Relaxed structures: Ni3Al5

In Ni3Al5, one Al atom in 20 (next to 7 Al and 5 Ni) was replaced by Ga or Cd. All runs used one cell of 32 atoms, in which the atoms and the lattice relaxed.

Ni3Al5 (C2/m), relaxed in r2SCAN:
{"group": "C2/m", "cell": {"a": 9.317, "b": 5.404, "c": 4.403, "beta": 111.36}, "sites": [["Al", "2b", 0, 0.5, 0], ["Al", "4h", 0, 0.2396, 0.5], ["Al", "4i", 0.2439, 0, 0.4701], ["Ni", "2a", 0, 0, 0], ["Ni", "4e", 0.25, 0.25, 0]]}

Ga substituting for Al (next to 7 Al and 5 Ni) in Ni3Al5 (C2/m), 1 in 20, relaxed in PBEsol:
32
Lattice="1.5826 5.4194 -4.1043 -1.5826 5.4194 4.1043 9.3136 0 -0.0662" pbc="T T T"
Ga 3.117 5.419 -2.185
Al 5.453 4.003 -2.092
Al 0.8 4.124 -2.053
Al 0.8 6.715 -2.053
Al 5.453 6.836 -2.092
Al 7.792 5.419 -1.974
Al 3.126 2.711 -1.941
Al 3.126 8.128 -1.941
Al 9.309 2.716 -0.067
Ni 6.979 4.069 -0.052
Ni 6.979 6.77 -0.052
Al 9.309 8.123 -0.067
Al 4.668 0 -0.033
Ni 2.336 1.353 -0.027
Ni 6.987 1.353 -0.048
Ni 4.656 2.72 -0.037
Ni 2.315 4.05 0.006
Ni 0.003 5.419 0.001
Al 4.641 5.419 -0.037
Ni 2.315 6.789 0.006
Ni 4.656 8.119 -0.037
Ni 2.336 9.486 -0.027
Ni 6.987 9.486 -0.048
Al 6.189 2.71 1.872
Al 1.528 5.419 1.917
Al 6.189 8.128 1.872
Al 3.866 4.002 2.02
Al 8.52 4.122 1.985
Al 8.52 6.717 1.985
Al 3.866 6.837 2.02
Al 6.199 5.419 2.129
Ni 7.732 5.419 4.029

Ga substituting for Al (next to 7 Al and 5 Ni) in Ni3Al5 (C2/m), 1 in 20, relaxed in r2SCAN:
32
Lattice="1.5807 5.4077 -4.1123 -1.5807 5.4077 4.1123 9.3106 0 -0.0633" pbc="T T T"
Ga 3.113 5.408 -2.182
Al 5.451 3.997 -2.095
Al 0.798 4.112 -2.057
Al 0.798 6.704 -2.057
Al 5.451 6.819 -2.095
Al 7.79 5.408 -1.979
Al 3.126 2.704 -1.948
Al 3.126 8.111 -1.948
Al 9.306 2.711 -0.065
Ni 6.976 4.06 -0.05
Ni 6.976 6.756 -0.05
Al 9.306 8.104 -0.065
Al 4.667 0 -0.032
Ni 2.336 1.351 -0.028
Ni 6.985 1.351 -0.046
Ni 4.654 2.713 -0.035
Ni 2.313 4.041 0.008
Ni 0.002 5.408 0.001
Al 4.642 5.408 -0.034
Ni 2.313 6.774 0.008
Ni 4.654 8.103 -0.035
Ni 2.336 9.465 -0.028
Ni 6.985 9.465 -0.046
Al 6.185 2.705 1.883
Al 1.526 5.408 1.926
Al 6.185 8.111 1.883
Al 3.865 3.996 2.025
Al 8.518 4.11 1.992
Al 8.518 6.705 1.992
Al 3.865 6.819 2.025
Al 6.2 5.408 2.131
Ni 7.731 5.408 4.039

Cd substituting for Al (next to 7 Al and 5 Ni) in Ni3Al5 (C2/m), 1 in 20, relaxed in PBEsol:
32
Lattice="1.5886 5.4487 -4.122 -1.5886 5.4487 4.122 9.3499 0 -0.0661" pbc="T T T"
Al 5.493 3.988 -2.131
Al 10.112 4.137 -2.119
Cd 3.13 5.449 -2.055
Al 10.112 6.761 -2.119
Al 5.493 6.91 -2.131
Al 7.803 5.449 -1.988
Al 3.129 2.701 -1.934
Al 3.129 8.196 -1.934
Ni 2.377 1.326 -0.08
Al 9.346 2.678 -0.067
Ni 7.039 4.072 -0.067
Ni 7.039 6.826 -0.067
Al 9.346 8.219 -0.067
Ni 2.377 9.572 -0.08
Ni 6.988 1.362 -0.047
Ni 4.684 2.772 -0.047
Ni 0.005 5.449 -0.015
Al 4.846 5.449 -0.005
Ni 4.684 8.126 -0.047
Ni 6.988 9.536 -0.047
Ni 2.241 3.955 0.069
Ni 2.241 6.942 0.069
Al 6.211 2.743 1.875
Al 1.535 5.449 1.904
Al 6.211 8.155 1.875
Al 3.876 4.047 2.007
Al 8.557 4.153 1.974
Al 8.557 6.744 1.974
Al 3.876 6.851 2.007
Al 6.231 5.449 2.184
Ni 7.735 5.449 4.019
Al 3.078 5.449 4.077

Cd substituting for Al (next to 7 Al and 5 Ni) in Ni3Al5 (C2/m), 1 in 20, relaxed in r2SCAN:
32
Lattice="1.5859 5.4392 -4.131 -1.5859 5.4392 4.131 9.3481 0 -0.0609" pbc="T T T"
Al 5.494 3.984 -2.127
Al 10.106 4.125 -2.12
Cd 3.124 5.439 -2.071
Al 10.106 6.753 -2.12
Al 5.494 6.895 -2.127
Al 7.802 5.439 -1.992
Al 3.131 2.693 -1.944
Al 3.131 8.185 -1.944
Ni 2.377 1.335 -0.082
Al 9.348 2.678 -0.063
Ni 7.035 4.067 -0.059
Ni 7.035 6.811 -0.059
Al 9.348 8.2 -0.063
Ni 2.377 9.544 -0.082
Ni 6.987 1.359 -0.044
Ni 4.682 2.764 -0.044
Ni 0.005 5.439 -0.014
Al 4.828 5.439 -0.001
Ni 4.682 8.115 -0.044
Ni 6.987 9.519 -0.044
Ni 2.252 3.964 0.072
Ni 2.252 6.914 0.072
Al 6.209 2.738 1.889
Al 1.532 5.439 1.919
Al 6.209 8.141 1.889
Al 3.878 4.041 2.02
Al 8.556 4.142 1.985
Al 8.556 6.736 1.985
Al 3.878 6.837 2.02
Al 6.232 5.439 2.18
Ni 7.73 5.439 4.024
Al 3.078 5.439 4.092
